Relaxed structures: CrSe

The crystal structure of CrSe was changed from NiAs type to zinc blende or wurtzite. The composition was held, and the atoms and the lattice relaxed within each structure's symmetry.

CrSe (P63/mmc), spin-polarized, not the ground state, relaxed in PBE (Quantum ESPRESSO):
{"group": "P6_3/mmc", "cell": {"a": 3.776, "c": 6.136}, "sites": [["Cr", "2a", 0, 0, 0], ["Se", "2c", "1/3", "2/3", 0.25]]}

CrSe (F-43m), spin-polarized, relaxed in PBE (Quantum ESPRESSO):
{"group": "F-43m", "cell": {"a": 5.808}, "sites": [["Cr", "4a", 0, 0, 0], ["Se", "4d", 0.25, 0.25, 0.75]]}

CrSe (P63mc), spin-polarized, relaxed in PBE (Quantum ESPRESSO):
{"group": "P6_3mc", "cell": {"a": 4.066, "c": 6.84}, "sites": [["Cr", "2b", "1/3", "2/3", 0.0037], ["Se", "2b", "1/3", "2/3", 0.3723]]}
